InFeTiO5 (P-1)

The starting structure is that of PbBiVO5 (P-1), with V replaced by Fe, Bi replaced by In, and Pb replaced by Ti.

Method
VASP relaxed the atoms and the lattice in PBE+U, with PBE PAW potentials (O, Ti_pv, Fe_pv, In_d), a 520 eV cutoff, Gaussian smearing of 0.05 eV, U = 5.3 eV on Fe d and 5×4×4 k-points along the computed cell's own vectors. r2SCAN was run once at that geometry, with no U, from the same starting spins. The spins are collinear and spin–orbit coupling is left out, so no moment has an orbital part. An atom's moment is the part within a sphere round it, so the atoms' moments needn't add up to the cell's. In a test, such moments on V to Ni lay typically 0.2 to 0.4 μB from measured ordered moments. In a test, a search of spin orders like the one below ended with antiparallel spins for three in four known antiferromagnets, and with parallel ones for seven in eight ferromagnets.

Computing times, on virtual CPUs of a shared Intel Xeon server
Method | k-points | Work | Runs | Total CPU time
PBE+U (VASP) | 5×4×4 | 1 cell of 16 atoms, relaxed | 6 | 2.2 h
r2SCAN (VASP) | 5×4×4 | 1 cell of 16 atoms, fixed geometry | 1 | 41 min
A total includes any relaxation, mostly from another method's geometry, and further runs for band edges, spin states, other properties or references, whose cells and meshes can differ.

The atoms moved far, or the cell changed much in shape, as it relaxed. So its bonds may not be those of the starting structure. The PBE+U formation energy is against the pure elements, each relaxed by the same method but with no U on Fe. It includes the fitted corrections of Wang et al. (2021) that the Materials Project uses: −0.687 eV for each O and −2.256 eV for each Fe. In a test on known compounds, such values lay typically 0.05 eV per atom from measured enthalpies, and over 0.18 in one case of ten. It doesn't show whether the crystal is stable against other compounds.

Results
Property | Method and value
Net spin moment of the 16-atom cell | PBE+U gives 0.00 μB, r2SCAN gives 0.00 μB
Formation energy | PBE+U gives −2.356 eV/atom
Volume | PBE+U gives 11.55 Å³ per atom

In PBE+U the state given has antiparallel spins that cancel, and a gap at the computed k-points. Its spins started with sizes of 5 μB on Fe. The crystal was first relaxed from a start with parallel spins, and one other pattern of signs was then tried at that geometry. That lay 24 meV per atom of Fe below the first state, so it was relaxed in its turn and is the one given. The first had parallel spins, with a net moment of 10.00 μB for this cell. An order that wasn't tried may lie lower. The relaxation kept the symmetry of the atoms and their starting spins. Any distortions of under 0.02 Å were then averaged out.

Structure
The crystal is triclinic (P-1). Its 16-atom cell in POSCAR format:
InFeTiO5
1.0
5.0277 0.591 -0.0045
-0.0599 7.0071 0.5413
-2.6547 -2.2561 5.0924
O Ti Fe In
10 2 2 2
Direct
0.7052 0.9978 0.9383
0.1327 0.1476 0.6625
0.906 0.3339 0.3206
0.7091 0.5329 0.9583
0.2948 0.0022 0.0617
0.2909 0.4671 0.0417
0.4349 0.7597 0.456
0.5651 0.2403 0.544
0.8673 0.8524 0.3375
0.094 0.6661 0.6794
0.2962 0.8933 0.6847
0.7038 0.1067 0.3153
0.6963 0.5963 0.308
0.3037 0.4037 0.692
0.9596 0.2461 0.9591
0.0404 0.7539 0.0409

Spin moments in μB, in the same order of atoms:
PBE+U: 0.00 −0.07 0.01 0.00 0.00 0.00 0.06 −0.06 0.07 −0.01 0.00 0.00 4.26 −4.26 0.01 −0.01
r2SCAN: 0.00 −0.09 0.02 0.00 0.00 0.00 0.08 −0.08 0.09 −0.02 0.00 0.00 4.08 −4.08 0.01 −0.01